Relaxed structures: HfNbN2

In HfNbN2, one Nb atom in 8 was replaced by W or Bi. All runs used one cell of 32 atoms, in which the atoms and the lattice relaxed.

W substituting for Nb in HfNbN2 (P-3m1), 1 in 8, relaxed in LDA (VASP):
{"group": "P3m1", "cell": {"a": 6.017, "c": 10.863}, "sites": [["Hf", "1a", 0, 0, 0.1229], ["Hf", "1b", "1/3", "2/3", 0.8776], ["Hf", "3d", 0.0002, 0.5001, 0.1228], ["Hf", "3d", 0.3337, 0.1668, 0.8781], ["N", "1c", "2/3", "1/3", 0.0004], ["N", "1c", "2/3", "1/3", 0.253], ["N", "1c", "2/3", "1/3", 0.5001], ["N", "1c", "2/3", "1/3", 0.7464], ["N", "3d", 0.1636, 0.3273, 0.5016], ["N", "3d", 0.1642, 0.3284, 0.745], ["N", "3d", 0.1669, 0.3338, 0.9999], ["N", "3d", 0.1669, 0.3339, 0.2533], ["Nb", "1b", "1/3", "2/3", 0.3746], ["Nb", "3d", 0.3335, 0.1667, 0.3741], ["Nb", "3d", 0.5001, 0.0003, 0.6249], ["W", "1a", 0, 0, 0.6256]]}

Bi substituting for Nb in HfNbN2 (P-3m1), 1 in 8, relaxed in LDA (VASP):
{"group": "P3m1", "cell": {"a": 6.111, "c": 10.895}, "sites": [["Bi", "1a", 0, 0, 0.6243], ["Hf", "1a", 0, 0, 0.1235], ["Hf", "1b", "1/3", "2/3", 0.8845], ["Hf", "3d", 0.3337, 0.1669, 0.8789], ["Hf", "3d", 0.5004, 0.0008, 0.1224], ["N", "1c", "2/3", "1/3", 0.0011], ["N", "1c", "2/3", "1/3", 0.2522], ["N", "1c", "2/3", "1/3", 0.4994], ["N", "1c", "2/3", "1/3", 0.7483], ["N", "3d", 0.1648, 0.3296, 0.0022], ["N", "3d", 0.1651, 0.3302, 0.2507], ["N", "3d", 0.1782, 0.3564, 0.7569], ["N", "3d", 0.181, 0.362, 0.4898], ["Nb", "1b", "1/3", "2/3", 0.3667], ["Nb", "3d", 0.0023, 0.5012, 0.626], ["Nb", "3d", 0.3364, 0.1682, 0.3731]]}
